Relaxed structures: RbSnAlF6

In RbSnAlF6, every Al atom was replaced by Sc, Ga or In. Each began in the structure of RbSnAlF6, and the atoms and the lattice relaxed within its symmetry.

RbSnGaF6 (P1), held on the lattice of RbSnAlF6, relaxed in PBEsol (doubtful):
9
Lattice="5.4903 0.022 -0.0168 2.6359 4.8797 -0.033 -0.0141 -0.0096 5.3645" pbc="T T T"
F 1.449 1.249 1.877
F 4.214 1.18 2.097
F 2.969 3.464 2.282
Sn 5.331 3.2 2.519
Ga 2.72 1.754 3.117
F 2.664 0.123 4.067
F 6.806 2.525 4.148
F 4.127 2.462 4.267
Rb 5.466 0.031 5.222
